Cr4Ga (I4/m)

This crystal was modelled from Fe4Ga (I4/m) by replacing Fe by Cr.

How was it computed?
We optimised the atoms and lattice with plane-wave PBEsol in GPAW, keeping the symmetry. We then ran r2SCAN (VASP) on the result.

Computing times, on virtual CPUs of a shared Intel Xeon server
Method | k-points | One run
PBEsol (GPAW) | 11×11×11 | 3.1 min on 2 CPUs
r2SCAN (VASP) | 11×11×11 | not given
RPA@PBEsol (VASP) | n/a | not given
One run is the wall time to compute the 5-atom cell from scratch, at fixed geometry with those k-points, plus any analysis of its bands, orbitals and charges, which differs between methods. The RPA's time for a cell covers about twenty starts of its program, on the primitive cell and several k-meshes, which count as one run.

A machine-learned potential finds that this structure, once disturbed, distorts and gains at least 149 meV per atom. The properties listed below are for a state with no moment on Cr. The density of states is a broadened average over interpolated bands, and can be 20% or more from the value at the Fermi level itself.

What does the calculation predict?
Method | Formation energy (eV/atom) | Volume per atom (Å³) | Density of states at E_F (states/eV per atom)
PBEsol | 0.144 | 11.86 | 0.97
r2SCAN | n/a | n/a | 0.87

It has no band gap in PBEsol, and the states at the Fermi level are mainly Cr d. The machine-learned potential MACE-MPA-0 has no result, as it relaxes the parent to another structure.

What is known of its stability?
In PBEsol it is unstable against its elements. The RPA's numerical error is about 5 meV per atom in a crystal with a clear gap and 15 in one without (40 in a magnetic metal), or at times three times that, so it doesn't resolve smaller differences. Its formation energies count from magnetic elements whose own energies can be 0.1 to 0.2 eV per atom off. In RPA@PBEsol (VASP), at the PBEsol geometry and so with some strain energy, this crystal's formation energy from the elements is 0.117 eV/atom.

Where are the atoms?
data_Cr4Ga
_symmetry_space_group_name_H-M 'I4/m'
_symmetry_Int_Tables_number 87
_cell_length_a 5.42
_cell_length_b 5.42
_cell_length_c 4.038
_cell_angle_alpha 90
_cell_angle_beta 90
_cell_angle_gamma 90
loop_
_atom_site_label
_atom_site_fract_x
_atom_site_fract_y
_atom_site_fract_z
Cr1 0.2067 0.4176 0
Ga1 0 0 0